Relaxed structures: Ga2SeS

A uniaxial stress strained Ga2SeS along [1-100]. Positive strain is tensile. Indices refer to the conventional cell of the ordered crystal (P-6m2). The atoms and the rest of the lattice relaxed, so that the only stress is the imposed one.

Ga2SeS (P-6m2), relaxed in PBE+D3(BJ) (GPAW):
{"group": "P-6m2", "cell": {"a": 3.695, "c": 15.645}, "sites": [["Ga", "2h", "1/3", "2/3", 0.4215], ["Ga", "2i", "2/3", "1/3", 0.0782], ["S", "2g", 0, 0, 0.354], ["Se", "2h", "1/3", "2/3", 0.1564]]}

Ga2SeS (P-6m2), -0.8% uniaxial strain along [1-100], relaxed in PBE+D3(BJ) (GPAW):
{"group": "Amm2", "cell": {"a": 15.675, "b": 3.702, "c": 6.349}, "sites": [["Ga", "4c", 0.0781, 0, 0.002], ["Ga", "4c", 0.4216, 0, 0.6658], ["S", "4c", 0.3539, 0, 0.3314], ["Se", "4c", 0.1564, 0, 0.6675]]}

Ga2SeS (P-6m2), -1.6% uniaxial strain along [1-100], relaxed in PBE+D3(BJ) (GPAW):
{"group": "Amm2", "cell": {"a": 15.701, "b": 3.71, "c": 6.297}, "sites": [["Ga", "4c", 0.0779, 0, 0.0042], ["Ga", "4c", 0.4218, 0, 0.6647], ["S", "4c", 0.3538, 0, 0.3294], ["Se", "4c", 0.1565, 0, 0.6684]]}

Ga2SeS (P-6m2), -2.4% uniaxial strain along [1-100], relaxed in PBE+D3(BJ) (GPAW):
{"group": "Amm2", "cell": {"a": 15.724, "b": 3.719, "c": 6.246}, "sites": [["Ga", "4c", 0.0778, 0, 0.0064], ["Ga", "4c", 0.4219, 0, 0.6638], ["S", "4c", 0.3537, 0, 0.3273], ["Se", "4c", 0.1565, 0, 0.6692]]}

Ga2SeS (P-6m2), -2.4% uniaxial strain along [1-100], other dimensions held, relaxed in PBE+D3(BJ) (GPAW):
{"group": "Amm2", "cell": {"a": 15.645, "b": 3.695, "c": 6.246}, "sites": [["Ga", "4c", 0.0781, 0, 0.0053], ["Ga", "4c", 0.4216, 0, 0.6642], ["S", "4c", 0.3528, 0, 0.3283], ["Se", "4c", 0.1575, 0, 0.6689]]}
